TaNbGa6 (Cmmm)

TaNbGa6 was built from NbGa3 (I4/mmm) by making a 1 + 1 superlattice of Nb and Ta (110) planes.

How was it computed?
VASP relaxed the cell in PBE, with PBE PAW potentials (Ga_d, Nb_sv, Ta_pv), a 450 eV cutoff, Gaussian smearing of 0.1 eV. That geometry also served for r2SCAN (GPAW). A copy was also relaxed with the machine-learned potential PET-OMat-S.

Computing times, on virtual CPUs of a shared server
Method | k-points | One run
PBE (VASP) | 9×9×7 | not given
r2SCAN (GPAW) | 9×9×7 | 2.6 min on 8 CPUs
PET-OMat-S | n/a | under 1 s on 1 CPU
One run is the wall time to compute the 8-atom cell from scratch, at fixed geometry with those k-points, plus any analysis of its bands, orbitals and charges, which differs between methods.

The density of states is a broadened average over interpolated bands, and can be 20% or more from the value at the Fermi level itself.

Where are the atoms?
The crystal is orthorhombic (Cmmm). Its primitive cell in fractional coordinates:
a, b, c = 5.154, 5.154, 5.413 Å; α, β, γ = 90°, 90°, 116.66°
Ga 0.5 0.5 0
Ga 0 0 0.5
Ga 0 0.5 0.25
Ga 0.5 0 0.75
Ga 0.5 0 0.25
Ga 0 0.5 0.75
Ta 0 0 0
Nb 0.5 0.5 0.5

What does the calculation predict?
Property | PBE | PET-OMat-S | r2SCAN
Formation energy (eV/atom) | −0.233 | −0.228 | n/a
Volume per atom (Å³) | 16.07 | 16.06 | n/a
Bulk modulus (GPa) | n/a | 125 | n/a
Density of states within 0.4 eV of E_F (states/eV per atom) | 0.23 | n/a | 0.18

It has no band gap in PBE, and the states at the Fermi level are mainly Nb d and Ta d.

What is known of its stability?
At 0 K, PET-OMat-S finds no imaginary vibration in a supercell of 64 atoms.